Relaxed structures: BaCa3Si8

In BaCa3Si8, every Si atom was replaced by Ge, Sn or Pb. Each began in the structure of BaCa3Si8, and the atoms and the lattice relaxed within its symmetry.

BaCa3Si8 (R32), relaxed in r2SCAN+rVV10+SOC (our DFT code):
{"group": "R32", "cell": {"a": 9.177, "c": 10.997}, "sites": [["Ba", "3a", 0, 0, 0], ["Ca", "9e", 0, 0.7506, 0.5], ["Si", "6c", 0, 0, 0.3076], ["Si", "18f", 0.0569, 0.4514, 0.3996]]}

BaCa3Si8 (R32), relaxed in LDA (SIESTA):
{"group": "R32", "cell": {"a": 9.081, "c": 10.825}, "sites": [["Ba", "3a", 0, 0, 0], ["Ca", "9e", 0, 0.7497, 0.5], ["Si", "6c", 0, 0, 0.311], ["Si", "18f", 0.0562, 0.4531, 0.3987]]}

BaCa3Ge8 (R32), relaxed in PBEsol (our DFT code):
{"group": "R32", "cell": {"a": 9.486, "c": 11.21}, "sites": [["Ba", "3a", 0, 0, 0], ["Ca", "9e", 0, 0.749, 0.5], ["Ge", "6c", 0, 0, 0.3183], ["Ge", "18f", 0.0497, 0.461, 0.3947]]}

BaCa3Ge8 (R32), relaxed in r2SCAN+rVV10+SOC (our DFT code):
{"group": "R32", "cell": {"a": 9.497, "c": 11.245}, "sites": [["Ba", "3a", 0, 0, 0], ["Ca", "9e", 0, 0.7495, 0.5], ["Ge", "6c", 0, 0, 0.3166], ["Ge", "18f", 0.0507, 0.4599, 0.3952]]}

BaCa3Ge8 (R32), relaxed in HISS (our DFT code):
{"group": "R32", "cell": {"a": 9.515, "c": 11.286}, "sites": [["Ba", "3a", 0, 0, 0], ["Ca", "9e", 0, 0.7506, 0.5], ["Ge", "6c", 0, 0, 0.3134], ["Ge", "18f", 0.0507, 0.4588, 0.3958]]}

BaCa3Ge8 (R32), relaxed in HSE06 (our DFT code):
{"group": "R32", "cell": {"a": 9.553, "c": 11.326}, "sites": [["Ba", "3a", 0, 0, 0], ["Ca", "9e", 0, 0.7501, 0.5], ["Ge", "6c", 0, 0, 0.3151], ["Ge", "18f", 0.0504, 0.4594, 0.3955]]}

BaCa3Sn8 (R32), unstable to distortion according to a learned potential, relaxed in PBEsol (our DFT code):
{"group": "R32", "cell": {"a": 10.612, "c": 12.012}, "sites": [["Ba", "3a", 0, 0, 0], ["Ca", "9e", 0, 0.7354, 0.5], ["Sn", "6c", 0, 0, 0.343], ["Sn", "18f", 0.0428, 0.4719, 0.3858]]}

BaCa3Sn8 (R32), unstable to distortion according to a learned potential, relaxed in r2SCAN+rVV10+SOC (our DFT code):
{"group": "R32", "cell": {"a": 10.624, "c": 12.117}, "sites": [["Ba", "3a", 0, 0, 0], ["Ca", "9e", 0, 0.7412, 0.5], ["Sn", "6c", 0, 0, 0.3351], ["Sn", "18f", 0.0426, 0.4709, 0.3871]]}

BaCa3Sn8 (R32), unstable to distortion according to a learned potential, relaxed in HISS (our DFT code):
{"group": "R32", "cell": {"a": 10.652, "c": 12.199}, "sites": [["Ba", "3a", 0, 0, 0], ["Ca", "9e", 0, 0.7444, 0.5], ["Sn", "6c", 0, 0, 0.3289], ["Sn", "18f", 0.0429, 0.4692, 0.3882]]}

BaCa3Sn8 (R32), unstable to distortion according to a learned potential, relaxed in HSE06 (our DFT code):
{"group": "R32", "cell": {"a": 10.688, "c": 12.185}, "sites": [["Ba", "3a", 0, 0, 0], ["Ca", "9e", 0, 0.7408, 0.5], ["Sn", "6c", 0, 0, 0.3338], ["Sn", "18f", 0.0431, 0.47, 0.3874]]}

BaCa3Pb8 (R32), unstable to distortion according to a learned potential, relaxed in PBEsol (our DFT code):
{"group": "R32", "cell": {"a": 11.046, "c": 12.321}, "sites": [["Ba", "3a", 0, 0, 0], ["Ca", "9e", 0, 0.7274, 0.5], ["Pb", "6c", 0, 0, 0.3655], ["Pb", "18f", 0.0392, 0.4784, 0.381]]}

BaCa3Pb8 (R32), unstable to distortion according to a learned potential, relaxed in r2SCAN+rVV10+SOC (our DFT code):
{"group": "R32", "cell": {"a": 11.072, "c": 12.309}, "sites": [["Ba", "3a", 0, 0, 0], ["Ca", "9e", 0, 0.7266, 0.5], ["Pb", "6c", 0, 0, 0.3654], ["Pb", "18f", 0.0404, 0.4783, 0.3809]]}

BaCa3Pb8 (R32), unstable to distortion according to a learned potential, relaxed in HISS (our DFT code):
{"group": "R32", "cell": {"a": 11.189, "c": 12.252}, "sites": [["Ba", "3a", 0, 0, 0], ["Ca", "9e", 0, 0.7265, 0.5], ["Pb", "6c", 0, 0, 0.3555], ["Pb", "18f", 0.0405, 0.4758, 0.381]]}

BaCa3Pb8 (R32), unstable to distortion according to a learned potential, relaxed in HSE06 (our DFT code):
{"group": "R32", "cell": {"a": 11.227, "c": 12.276}, "sites": [["Ba", "3a", 0, 0, 0], ["Ca", "9e", 0, 0.7254, 0.5], ["Pb", "6c", 0, 0, 0.3594], ["Pb", "18f", 0.0405, 0.4766, 0.3805]]}

BaCa3Pb8 (R32), unstable to distortion according to a learned potential, relaxed in LDA (SIESTA):
{"group": "R32", "cell": {"a": 10.952, "c": 12.15}, "sites": [["Ba", "3a", 0, 0, 0], ["Ca", "9e", 0, 0.7268, 0.5], ["Pb", "6c", 0, 0, 0.3659], ["Pb", "18f", 0.0383, 0.4793, 0.38]]}

BaCa3Ge8 (R32), held on the lattice of BaCa3Si8, relaxed in r2SCAN (our DFT code):
{"group": "R32", "cell": {"a": 9.195, "c": 11.034}, "sites": [["Ba", "3a", 0, 0, 0], ["Ca", "9e", 0, 0.7481, 0.5], ["Ge", "6c", 0, 0, 0.3187], ["Ge", "18f", 0.05, 0.4598, 0.3957]]}

BaCa3Ge8 (R32), held on the lattice of BaCa3Si8, relaxed in PBEsol (our DFT code):
{"group": "R32", "cell": {"a": 9.133, "c": 10.927}, "sites": [["Ba", "3a", 0, 0, 0], ["Ca", "9e", 0, 0.7467, 0.5], ["Ge", "6c", 0, 0, 0.3216], ["Ge", "18f", 0.0489, 0.4612, 0.3949]]}

BaCa3Ge8 (R32), held on the lattice of BaCa3Si8, relaxed in r2SCAN+rVV10+SOC (our DFT code):
{"group": "R32", "cell": {"a": 9.171, "c": 11.0}, "sites": [["Ba", "3a", 0, 0, 0], ["Ca", "9e", 0, 0.7478, 0.5], ["Ge", "6c", 0, 0, 0.319], ["Ge", "18f", 0.05, 0.4598, 0.3956]]}

BaCa3Ge8 (R32), held on the lattice of BaCa3Si8, relaxed in HISS (our DFT code):
{"group": "R32", "cell": {"a": 9.171, "c": 11.016}, "sites": [["Ba", "3a", 0, 0, 0], ["Ca", "9e", 0, 0.7488, 0.5], ["Ge", "6c", 0, 0, 0.3159], ["Ge", "18f", 0.0498, 0.4589, 0.396]]}

BaCa3Ge8 (R32), held on the lattice of BaCa3Si8, relaxed in HSE06 (our DFT code):
{"group": "R32", "cell": {"a": 9.186, "c": 11.035}, "sites": [["Ba", "3a", 0, 0, 0], ["Ca", "9e", 0, 0.7483, 0.5], ["Ge", "6c", 0, 0, 0.3178], ["Ge", "18f", 0.0493, 0.4597, 0.3957]]}
